Crystal record: Pu4SbP3 (Pm-3m)

This crystal was derived from PuSb (Fm-3m) by replacing 75% of the Sb by P in an ordered pattern.

Structure relaxed by PBEsol in our DFT code. Also run on that structure: the hybrid HSE06 (our DFT code).

Computing times, on virtual CPUs of a shared AMD EPYC server
Method | k-points | One run
PBEsol (our DFT code) | 7×7×7 | 66 s on 1 CPU
r2SCAN (VASP) | 7×7×7 | not given
MGGAC (VASP) | 7×7×7 | not given
HSE06 (our DFT code) | 6×6×6 | 99 s on 16 CPUs
HSE12s (our DFT code) | 6×6×6 | 2.8 min on 16 CPUs
One run is the wall time to compute the 8-atom cell from scratch, at fixed geometry with those k-points, plus any analysis of its bands, orbitals and charges, which differs between methods.

The formation energy's elemental references include orthorhombic P. In compounds of U, Np and Pu the orbital moment opposes the spin and is usually the larger, so a spin moment doesn't compare with a measured moment. Several 5f metals to which DFT gives moments, such as δ-Pu and UAl2, really have no magnetic order. Spin-orbit coupling is left out of the properties listed below, though it is strong in a 5f shell. Energies that count from Pu use its fcc form with parallel spins, and not the stable α phase. PBEsol: Without a Hubbard U, the 5f levels lie too near the Fermi level, and PBEsol's volumes for magnetic 5f compounds are typically 4 to 5% below the measured ones. HSE06: A partly filled 5f shell can settle in one of several states, which need not be the lowest, nor the same in every cell. HSE06 tends to make a metal's bands too wide and its moments too large, so a GGA is often nearer to measurement. Bulk Pu4SbP3 was computed with parallel spins. At its relaxed geometry under PBEsol, the lower of two antiparallel starts ends about 65 meV per magnetic atom higher, and no other order was tried.

The crystal is cubic, Pm-3m (No. 221), with a = 5.748 Å. Its sites are P 3c (0, 1/2, 1/2); Sb 1a (0, 0, 0); Pu 3d (0, 0, 1/2), 1b (1/2, 1/2, 1/2).

Formation energy (eV/atom): PBEsol gives −1.052
Spin moment per atom (μB): PBEsol gives 2.49, HSE06 gives 2.49
Volume per atom (Å³): PBEsol gives 23.74
Bulk modulus (GPa): PBEsol gives 82

It has no band gap in PBEsol, and the states at the Fermi level are mainly Pu f. It has none in HSE06 or HSE12s either. r2SCAN in the program VASP disagrees on the formation energy, giving −1.339 eV/atom.

At 0 K, the machine-learned potential PET-OMat-S finds no imaginary vibration in a supercell of 64 atoms. Its PBEsol energy of mixing from PuSb and PuP in the Fm-3m structure is +118 meV/atom.